Computed properties of CuNiH3 (Pm-3m)

This crystal was derived from LiNiH3 (Pm-3m) by replacing Li by Cu.

Method
We optimised the atoms and lattice with plane-wave r2SCAN in our DFT code, keeping the symmetry. We then ran RPA@r2SCAN (VASP) on the result. For comparison we relaxed it with the hybrid HSE06 (our DFT code) and PBEsol (our DFT code).

Computing times, on virtual CPUs of a shared AMD EPYC server
Method | k-points | One run
r2SCAN (our DFT code) | 11×11×11 | 11 s on 1 CPU
r2SCAN (GPAW) | 11×11×11 | not given
PBEsol (our DFT code) | 11×11×11 | 9.2 s on 1 CPU
MS1 (VASP) | 11×11×11 | not given
r2SCAN+rVV10 (our DFT code) | 11×11×11 | 5.2 s on 1 CPU
HSE06 (our DFT code) | 9×9×9 | 21 s on 2 CPUs
RPA@r2SCAN (VASP) | n/a | not given
One run is the wall time to compute the 5-atom cell from scratch, at fixed geometry with those k-points, plus any analysis of its bands, orbitals and charges, which differs between methods. The RPA's time for a cell covers about twenty starts of its program, on the primitive cell and several k-meshes, which count as one run.

A machine-learned potential finds that this structure, once disturbed, distorts and gains at least 50 meV per atom. The properties listed below are for a state with no moment on Ni. The RPA's numerical error is about 5 meV per atom in a crystal with a clear gap and 15 in one without, or at times three times that, so it doesn't resolve smaller differences. Its formation energies count from magnetic elements whose own energies can be 0.1 to 0.2 eV per atom off. HSE06 tends to make a metal's bands too wide and its moments too large, so a GGA is often nearer to measurement. The density of states is a broadened average over interpolated bands, and can be 20% or more from the value at the Fermi level itself.

Structure
The crystal is cubic (Pm-3m). Its primitive cell in extended XYZ format, in Å:
5
Lattice="3.1933 0 0 0 3.1933 0 0 0 3.1933" pbc="T T T"
H 0 1.597 1.597
H 1.597 0 1.597
H 1.597 1.597 0
Cu 0 0 0
Ni 1.597 1.597 1.597

Properties
Property | r2SCAN | HSE06 | PBEsol | RPA@r2SCAN
Formation energy (eV/atom) | 0.181 | 0.135 | 0.118 | 0.268
Volume per atom (Å³) | 6.51 | 6.59 | 6.41 | n/a
Bulk modulus (GPa) | n/a | 131 | 150 | n/a
Density of states at E_F (states/eV per atom) | 0.15 | 0.11 | 0.15 | n/a

It has no band gap in r2SCAN. It has none in HSE06 either.

Stability
At 0 K, PBEsol finds it unstable, with imaginary vibration at the zone centre (down to 227i cm⁻¹). In r2SCAN it is unstable against its elements.